Relaxed structures: AlGaPAs

One point defect at a time was put into AlGaPAs: As-on-P antisite; As vacancy; Al interstitial. The perfect cell has 32 atoms. Its lattice was held, and the atoms relaxed.

A neutral As-on-P antisite in AlGaPAs (Pmm2), 32-atom cell, relaxed in PBEsol (VASP):
{"group": "Fmm2", "cell": {"a": 15.73, "b": 15.739, "c": 11.12}, "sites": [["Al", "8c", 0, 0.1244, 0.3795], ["Al", "8c", 0, 0.1287, 0.8763], ["Al", "16e", 0.2499, 0.1252, 0.8801], ["As", "4a", 0, 0, 0.9995], ["As", "16e", 0.1254, 0.1256, 0.2508], ["As", "16e", 0.1256, 0.1254, 0.749], ["Ga", "8d", 0.1243, 0, 0.6206], ["Ga", "8d", 0.1284, 0, 0.1237], ["Ga", "16e", 0.1254, 0.2499, 0.1201], ["P", "4a", 0, 0, 0.5], ["P", "8b", 0.25, 0.25, 0.4999], ["P", "8c", 0, 0.2488, 0.5003], ["P", "8d", 0.2489, 0, 0.5001]]}

A neutral As vacancy in AlGaPAs (Pmm2), 32-atom cell, spin-polarized, relaxed in PBEsol (VASP):
{"group": "Fmm2", "cell": {"a": 15.73, "b": 15.739, "c": 11.12}, "sites": [["Al", "8d", 0.0964, 0, 0.1308], ["Al", "8d", 0.1324, 0, 0.6238], ["Al", "16e", 0.124, 0.2474, 0.1304], ["As", "4a", 0, 0, 0.5011], ["As", "8b", 0.25, 0.25, 0.4995], ["As", "8c", 0, 0.2369, 0.9983], ["As", "8d", 0.2333, 0, 0.0045], ["Ga", "8c", 0, 0.1061, 0.8659], ["Ga", "8c", 0, 0.1308, 0.3751], ["Ga", "16e", 0.2484, 0.1227, 0.8712], ["P", "16e", 0.1237, 0.1236, 0.2531], ["P", "16e", 0.1258, 0.1237, 0.7461]]}

A neutral Al interstitial in AlGaPAs (Pmm2), 32-atom cell, relaxed in PBEsol (VASP):
{"group": "Fmm2", "cell": {"a": 15.73, "b": 15.739, "c": 11.12}, "sites": [["Al", "4a", 0, 0, 0.7352], ["Al", "8c", 0, 0.124, 0.3846], ["Al", "8c", 0, 0.1317, 0.8882], ["Al", "16e", 0.2486, 0.1265, 0.8788], ["As", "16e", 0.1239, 0.1242, 0.7486], ["As", "16e", 0.1245, 0.125, 0.2534], ["Ga", "8d", 0.1197, 0, 0.1245], ["Ga", "8d", 0.1429, 0, 0.6047], ["Ga", "16e", 0.1257, 0.2494, 0.1218], ["P", "4a", 0, 0, 0.5077], ["P", "4a", 0, 0, 0.9977], ["P", "8b", 0.25, 0.25, 0.0004], ["P", "8c", 0, 0.2461, 0.5065], ["P", "8d", 0.2355, 0, 0.9906]]}
